Relaxed structures: UPd2S4

In UPd2S4, one S atom in 16 was replaced by P or Se. All runs used one cell of 28 atoms, in which the atoms and the lattice relaxed.

UPd2S4 (C2/c), spin-polarized, relaxed in PBEsol (VASP):
{"group": "C2/c", "cell": {"a": 9.366, "b": 11.743, "c": 6.619, "beta": 134.96}, "sites": [["Pd", "4b", 0, 0.5, 0], ["Pd", "4d", 0.25, 0.25, 0.5], ["S", "8f", 0.1479, 0.3222, 0.0899], ["S", "8f", 0.1923, 0.0722, 0.2944], ["U", "4e", 0, 0.1248, 0.75]]}

UPd2S4 (C2/c), spin-polarized, relaxed in BEEF-vdW (VASP):
{"group": "C2/c", "cell": {"a": 9.672, "b": 11.965, "c": 6.838, "beta": 134.97}, "sites": [["Pd", "4a", 0, 0, 0], ["Pd", "4d", 0.25, 0.25, 0.5], ["S", "8f", 0.1519, 0.1764, 0.0977], ["S", "8f", 0.1958, 0.4264, 0.2939], ["U", "4e", 0, 0.375, 0.75]]}

UPd2S4 (C2/c), spin-polarized, relaxed in r2SCAN (our DFT code):
{"group": "C2/c", "cell": {"a": 9.602, "b": 11.877, "c": 6.791, "beta": 134.96}, "sites": [["Pd", "4a", 0, 0, 0], ["Pd", "4d", 0.25, 0.25, 0.5], ["S", "8f", 0.1504, 0.1758, 0.0988], ["S", "8f", 0.1983, 0.4257, 0.2978], ["U", "4e", 0, 0.375, 0.75]]}

P substituting for S in UPd2S4 (C2/c), 1 in 16, spin-polarized, relaxed in PBEsol (VASP):
28
Lattice="-3.047 3.2861 -5.8945 3.0555 -3.2956 -5.904 -6.5579 -7.038 -0.0021" pbc="T T T"
Pd -3.324 -5.197 -10.315
S -5.311 -6.1 -9.542
S -1.289 -1.005 -9.492
U -6.346 -3.71 -8.858
S -2.335 -4.829 -8.203
S -4.201 -2.22 -8.16
Pd -4.94 -7.068 -7.396
Pd -1.582 -0.026 -7.396
S -1.024 -2.094 -6.552
S -5.4 -4.964 -6.534
S 0.737 -4.655 -6.497
S -7.348 -2.408 -6.502
U -3.62 -10.196 -5.945
U -3.241 -3.481 -5.847
S -2.215 -5.955 -5.297
S -4.397 -1.076 -5.26
S -1.897 1.017 -5.333
P -4.696 -7.77 -5.207
Pd -6.35 -5.563 -4.441
Pd -0.253 -5.115 -4.41
Pd -0.067 -1.707 -4.444
S -4.451 -4.594 -3.528
S -2.094 -2.511 -3.535
U -3.185 -0.107 -2.978
S -7.454 -5.829 -2.381
S 0.951 -1.257 -2.358
Pd -4.887 -3.633 -1.464
Pd -1.706 -3.418 -1.441

P substituting for S in UPd2S4 (C2/c), 1 in 16, spin-polarized, relaxed in LDA (our DFT code) (doubtful: the cells may differ in a second way, such as a distortion that only some of them made, so their differences needn't come from the stated change):
28
Lattice="-2.905 3.288 -5.899 2.9038 -3.2217 -5.8614 -6.4648 -7.1674 0.038" pbc="T T T"
Pd -3.275 -5.173 -10.235
S -5.225 -6.145 -9.474
S -1.253 -0.874 -9.501
U -0.258 -3.309 -8.886
U -6.237 -3.772 -8.748
S -2.303 -4.864 -8.134
S -4.073 -2.278 -8.145
Pd -1.524 0.02 -7.391
Pd -4.905 -7.086 -7.317
Pd -4.617 -0.206 -7.33
S -5.275 -4.979 -6.457
S 0.65 -4.643 -6.477
S -1.017 -2.05 -6.545
S -7.167 -2.505 -6.44
U -3.734 -10.182 -5.888
U -3.078 -3.587 -5.795
S -4.226 -1.169 -5.301
S -1.852 1.038 -5.347
S -2.214 -6.067 -5.185
P -4.763 -7.757 -5.106
Pd -6.225 -5.716 -4.394
Pd -0.289 -5.113 -4.376
Pd -0.149 -1.728 -4.419
S -4.386 -4.648 -3.492
S -2.123 -2.542 -3.464
S -7.379 -5.92 -2.357
S 0.849 -1.225 -2.331
Pd -4.804 -3.742 -1.42

P substituting for S in UPd2S4 (C2/c), 1 in 16, spin-polarized, relaxed in BEEF-vdW (VASP):
28
Lattice="-3.4032 3.4307 -6.007 3.4148 -3.3841 -5.9863 -6.8122 -6.8101 0.0328" pbc="T T T"
Pd -3.425 -1.68 -10.471
S -5.504 -5.724 -9.642
S -1.332 -1.021 -9.597
S -2.379 -4.707 -8.358
S -4.477 -2.052 -8.364
Pd -5.097 -6.77 -7.451
Pd -1.683 0.018 -7.491
S -5.774 -4.692 -6.568
S 1.018 -4.706 -6.57
S -7.823 -2.052 -6.623
S -0.997 -2.046 -6.599
U -3.388 -3.382 -5.972
U -3.4 -10.182 -5.949
P -4.711 -7.729 -5.372
S -2.091 -5.779 -5.355
S -4.735 -1.008 -5.379
S -2.077 1.056 -5.374
Pd -6.8 -5.111 -4.454
Pd -6.818 -1.67 -4.504
Pd 0.086 -1.639 -4.506
S -4.719 -4.445 -3.592
S -2.075 -2.353 -3.597
U -3.429 -6.84 -3
U -3.402 -0.009 -2.991
S 1.082 -1.327 -2.369
S -7.835 -5.49 -2.324
Pd -5.111 -3.408 -1.488
Pd -1.726 -3.393 -1.477

Se substituting for S in UPd2S4 (C2/c), 1 in 16, spin-polarized, relaxed in PBEsol (VASP):
28
Lattice="-3.4201 3.3198 -5.9475 3.3788 -3.2499 -5.8845 -6.6379 -6.4076 0.0171" pbc="T T T"
Pd -3.384 -1.504 -10.313
S -5.374 -5.403 -9.632
S -1.312 -0.81 -9.559
U -6.527 -3.146 -8.786
U -0.096 -3.141 -8.844
S -2.351 -4.491 -8.153
S -4.256 -1.861 -8.167
Pd -5.128 -6.36 -7.5
Pd -1.677 0.214 -7.458
Pd -5.078 0.15 -7.356
S -1.1 -1.864 -6.587
S -5.656 -4.356 -6.497
S 0.956 -4.397 -6.473
S -7.622 -1.929 -6.503
U -3.35 3.173 -6.11
U -3.289 -3.213 -5.774
Se -4.637 -7.408 -5.339
S -4.597 -0.86 -5.296
S -2.069 1.02 -5.276
S -1.993 -5.531 -5.218
Pd -0.167 -1.602 -4.464
Pd -6.663 -4.72 -4.425
Pd -6.626 -1.546 -4.422
S -4.596 -4.278 -3.506
S -2.166 -2.216 -3.474
S 1.014 -1.143 -2.498
S -7.689 -5.141 -2.373
Pd -4.975 -3.269 -1.425

Se substituting for S in UPd2S4 (C2/c), 1 in 16, spin-polarized, relaxed in LDA (our DFT code) (doubtful: the cells may differ in a second way, such as a distortion that only some of them made, so their differences needn't come from the stated change):
28
Lattice="-3.3583 3.2933 -5.9169 3.3309 -3.2252 -5.8625 -6.5554 -6.3831 0.0237" pbc="T T T"
S -5.289 -5.414 -9.597
S -1.299 -0.786 -9.529
U -0.102 -3.095 -8.813
U -6.412 -3.167 -8.747
S -2.304 -4.479 -8.101
S -4.189 -1.848 -8.109
Pd -5.088 -6.349 -7.472
Pd -1.635 0.232 -7.432
S -1.09 -1.838 -6.567
S -5.563 -4.354 -6.464
S -7.484 -1.945 -6.463
S 0.925 -4.358 -6.435
U -3.281 3.143 -6.097
U -3.229 -3.192 -5.729
Se -4.593 -7.388 -5.319
S -4.513 -0.849 -5.268
S -2.024 1.006 -5.252
S -1.993 -5.533 -5.2
Pd -6.557 -4.694 -4.399
Pd -6.51 -1.553 -4.384
Pd -0.19 -1.602 -4.446
Pd 0.003 -4.795 -4.34
S -4.511 -4.265 -3.474
S -2.157 -2.201 -3.435
S 0.993 -1.123 -2.505
S -7.577 -5.128 -2.36
Pd -4.901 -3.277 -1.407
Pd -1.642 -3.14 -1.387

Se substituting for S in UPd2S4 (C2/c), 1 in 16, spin-polarized, relaxed in BEEF-vdW (VASP):
28
Lattice="-3.4534 3.4422 -6.0223 3.4392 -3.4037 -5.9933 -6.8689 -6.8213 0.0139" pbc="T T T"
Pd -3.421 -1.662 -10.509
S -5.546 -5.706 -9.685
S -1.326 -1.004 -9.65
U -0.024 -3.392 -8.988
U -6.817 -3.333 -8.956
S -2.4 -4.734 -8.368
S -4.425 -2.046 -8.376
Pd -5.203 -6.742 -7.571
Pd -1.722 -6.806 -7.473
Pd -5.169 0.013 -7.495
Pd -1.714 0.025 -7.529
S -5.848 -4.687 -6.605
S 1.055 -4.741 -6.607
S -1.078 -2.063 -6.625
S -7.917 -2.029 -6.614
U -3.398 3.355 -6.076
U -3.441 -3.39 -5.979
Se -4.8 -7.826 -5.39
S -2.069 -5.754 -5.356
S -4.776 -1.011 -5.376
S -2.09 1.02 -5.394
Pd -6.896 -5.099 -4.495
Pd -6.87 -1.67 -4.506
Pd -0.09 -1.725 -4.484
S -4.81 -4.461 -3.587
S -2.159 -2.402 -3.571
S -7.946 -5.453 -2.389
S 1.065 -1.341 -2.422
